Crystal record: Hf2ZrCP (R3m)

This crystal was built from Hf2ZrCN (R3m; itself made from Hf3N2 by substitution) by replacing N by P.

Method
Structure relaxed by r2SCAN in the program VASP. Also run on that structure: WC (Quantum ESPRESSO). Relaxed separately: PBEsol (VASP) and the machine-learned potential PET-MAD-S 1.6.

Computing times, on virtual CPUs of a shared Intel Xeon server
Method | k-points | One run
r2SCAN (VASP) | 12×12×12 | not given
PBEsol (VASP) | 12×12×12 | not given
WC (Quantum ESPRESSO) | 12×12×12 | 3.7 min on 4 CPUs
PET-MAD-S 1.6 | n/a | under 1 s on 1 CPU
One run is the wall time to compute the 5-atom cell from scratch, at fixed geometry with those k-points, plus any analysis of its bands, orbitals and charges, which differs between methods.

The formation energy's elemental references include diamond-cubic C and orthorhombic P. The density of states is a broadened average over interpolated bands, and can be 20% or more from the value at the Fermi level itself.

Structure
The crystal is trigonal, R3m (No. 160, hexagonal axes), with a = 3.429 Å, c = 25.351 Å. Its sites are C 3a (0, 0, 0.5082); P 3a (0, 0, 0.3856); Zr 3a (0, 0, 0.7852); Hf 3a (0, 0, 0.9914), 3a (0, 0, 0.2184).

Properties
Formation energy (eV/atom): r2SCAN gives −0.904, PBEsol gives −0.836, PET-MAD-S 1.6 gives −0.929
Volume per atom (Å³): r2SCAN gives 17.21, PBEsol gives 16.76, PET-MAD-S 1.6 gives 17.33
Bulk modulus (GPa): PET-MAD-S 1.6 gives 131
Density of states at E_F (states/eV per atom): r2SCAN gives 0.74, PBEsol gives 0.77, WC gives 0.80

It has no band gap in r2SCAN.

Stability
At 0 K, PET-MAD-S 1.6 finds no imaginary vibration in a supercell of 80 atoms.